Relaxed structures: CuIn4

A uniaxial stress strained CuIn4 along [001]. Positive strain is tensile. The atoms and the rest of the lattice relaxed, so that the only stress is the imposed one.

CuIn4 (I4/mmm), +1% uniaxial strain along [001], relaxed in PBE (VASP):
{"group": "I4/mmm", "cell": {"a": 3.292, "c": 21.837}, "sites": [["Cu", "2b", 0, 0, 0.5], ["In", "4e", 0, 0, 0.0772], ["In", "4e", 0, 0, 0.3081]]}

CuIn4 (I4/mmm), +2% uniaxial strain along [001], relaxed in PBE (VASP):
{"group": "I4/mmm", "cell": {"a": 3.28, "c": 22.054}, "sites": [["Cu", "2b", 0, 0, 0.5], ["In", "4e", 0, 0, 0.0769], ["In", "4e", 0, 0, 0.3083]]}

CuIn4 (I4/mmm), +3% uniaxial strain along [001], relaxed in PBE (VASP) (doubtful):
{"group": "I4/mmm", "cell": {"a": 3.269, "c": 22.27}, "sites": [["Cu", "2b", 0, 0, 0.5], ["In", "4e", 0, 0, 0.0767], ["In", "4e", 0, 0, 0.3084]]}

CuIn4 (I4/mmm), +3% uniaxial strain along [001], other dimensions held, relaxed in PBE (VASP):
{"group": "I4/mmm", "cell": {"a": 3.304, "c": 22.27}, "sites": [["Cu", "2b", 0, 0, 0.5], ["In", "4e", 0, 0, 0.0762], ["In", "4e", 0, 0, 0.3086]]}
